Relaxed structures: HfTiCSi

Biaxial strain was applied to HfTiCSi in the (0001) plane. Positive strain is tensile. The atoms and the rest of the lattice relaxed, so that the only stress is the imposed one.

HfTiCSi (R3m), unstable to distortion according to a learned potential, relaxed in PBE (GPAW):
{"group": "R3m", "cell": {"a": 3.184, "c": 19.794}, "sites": [["C", "3a", 0, 0, 0.2456], ["Hf", "3a", 0, 0, 0.9784], ["Si", "3a", 0, 0, 0.7541], ["Ti", "3a", 0, 0, 0.5219]]}

HfTiCSi (R3m), +1.5% biaxial strain in the (0001) plane, relaxed in r2SCAN (VASP):
{"group": "R3m", "cell": {"a": 3.231, "c": 19.288}, "sites": [["C", "3a", 0, 0, 0.2465], ["Hf", "3a", 0, 0, 0.9788], ["Si", "3a", 0, 0, 0.7538], ["Ti", "3a", 0, 0, 0.5208]]}

HfTiCSi (R3m), +1.5% biaxial strain in the (0001) plane, relaxed in PBE (GPAW):
{"group": "R3m", "cell": {"a": 3.232, "c": 19.501}, "sites": [["C", "3a", 0, 0, 0.754], ["Hf", "3a", 0, 0, 0.0214], ["Si", "3a", 0, 0, 0.2459], ["Ti", "3a", 0, 0, 0.4786]]}

HfTiCSi (R3m), +3% biaxial strain in the (0001) plane, relaxed in r2SCAN (VASP):
{"group": "R3m", "cell": {"a": 3.278, "c": 19.031}, "sites": [["C", "3a", 0, 0, 0.2468], ["Hf", "3a", 0, 0, 0.979], ["Si", "3a", 0, 0, 0.7538], ["Ti", "3a", 0, 0, 0.5204]]}

HfTiCSi (R3m), +3% biaxial strain in the (0001) plane, relaxed in PBE (GPAW):
{"group": "R3m", "cell": {"a": 3.28, "c": 19.222}, "sites": [["C", "3a", 0, 0, 0.7538], ["Hf", "3a", 0, 0, 0.0213], ["Si", "3a", 0, 0, 0.246], ["Ti", "3a", 0, 0, 0.479]]}

HfTiCSi (R3m), +4.5% biaxial strain in the (0001) plane, relaxed in r2SCAN (VASP):
{"group": "R3m", "cell": {"a": 3.326, "c": 18.752}, "sites": [["C", "3a", 0, 0, 0.7529], ["Hf", "3a", 0, 0, 0.0205], ["Si", "3a", 0, 0, 0.2462], ["Ti", "3a", 0, 0, 0.4804]]}

HfTiCSi (R3m), +4.5% biaxial strain in the (0001) plane, relaxed in PBE (GPAW):
{"group": "R3m", "cell": {"a": 3.327, "c": 18.976}, "sites": [["C", "3a", 0, 0, 0.7535], ["Hf", "3a", 0, 0, 0.0211], ["Si", "3a", 0, 0, 0.246], ["Ti", "3a", 0, 0, 0.4794]]}

HfTiCSi (R3m), +4.5% biaxial strain in the (0001) plane, other dimensions held, relaxed in r2SCAN (VASP):
{"group": "R3m", "cell": {"a": 3.326, "c": 19.573}, "sites": [["C", "3a", 0, 0, 0.7528], ["Hf", "3a", 0, 0, 0.0226], ["Si", "3a", 0, 0, 0.2466], ["Ti", "3a", 0, 0, 0.478]]}

HfTiCSi (R3m), +4.5% biaxial strain in the (0001) plane, other dimensions held, relaxed in PBE (GPAW):
{"group": "R3m", "cell": {"a": 3.327, "c": 19.795}, "sites": [["C", "3a", 0, 0, 0.7534], ["Hf", "3a", 0, 0, 0.0231], ["Si", "3a", 0, 0, 0.2464], ["Ti", "3a", 0, 0, 0.4771]]}
